K7AgO4 (Imm2)

This crystal was derived from Li2O (Pnnm) by replacing Li by K, then replacing 12.5% of the K by Na in an ordered pattern, then replacing Na by Ag.

How was it computed?
Structure relaxed by r2SCAN in the program VASP. Also run on that structure: the hybrid HSE06 (VASP). Relaxed separately: PBEsol (VASP).

Computing times, on virtual CPUs of a shared AMD EPYC server
Method | k-points | One run
r2SCAN (VASP) | 5×5×5 | not given
r2SCAN (GPAW) | 5×5×5 | 32 min on 8 CPUs
PBEsol (VASP) | 5×5×5 | not given
r2SCAN+rVV10 (VASP) | 5×5×5 | not given
HSE06 (VASP) | 3×3×3 | not given
DD-RSH-CAM (VASP) | 3×3×3 | not given
One run is the wall time to compute the 12-atom cell from scratch, at fixed geometry with those k-points, plus any analysis of its bands, orbitals and charges, which differs between methods. One run of DD-RSH-CAM (VASP) leaves out the run for its permittivity.

A machine-learned potential finds that this structure, once disturbed, distorts and gains at least 60 meV per atom.

Where are the atoms?
The crystal is orthorhombic (Imm2). Its primitive cell in POSCAR format:
K7AgO4
1.0
5.9388 -0.1805 4.0464
-0.1805 5.9388 4.0464
-5.9388 0.1805 4.0464
Ag K O
1 7 4
Direct
0 0.2954 0.7046
0.5 0.3034 0.1966
0 0.691 0.309
0.5 0.6816 0.8184
0.5531 0.2048 0.7324
0.0627 0.2048 0.2421
0.9373 0.8206 0.7324
0.4469 0.8206 0.2421
0 0.0216 0.9784
0.5 0.9912 0.5088
0.2333 0.4825 0.7509
0.7667 0.4825 0.2842

What does the calculation predict?
Property | r2SCAN | HSE06 | PBEsol
Band gap (eV) | 0.71 | 1.57 | 0.42
Formation energy (eV/atom) | −1.005 | n/a | −0.918
Volume per atom (Å³) | 23.76 | n/a | 23.39
Harmonic-mean electron mass (m_e) | 0.452 | n/a | 0.417

In r2SCAN the gap is indirect; the valence edge is mainly O p and Ag d. The hybrid DD-RSH-CAM in the program VASP disagrees on the band gap, giving 2.66 eV.

What is known of its stability?
At 0 K, the machine-learned potential MACE-MPA-0 finds it unstable, with imaginary vibration at the zone centre (down to 63i cm⁻¹).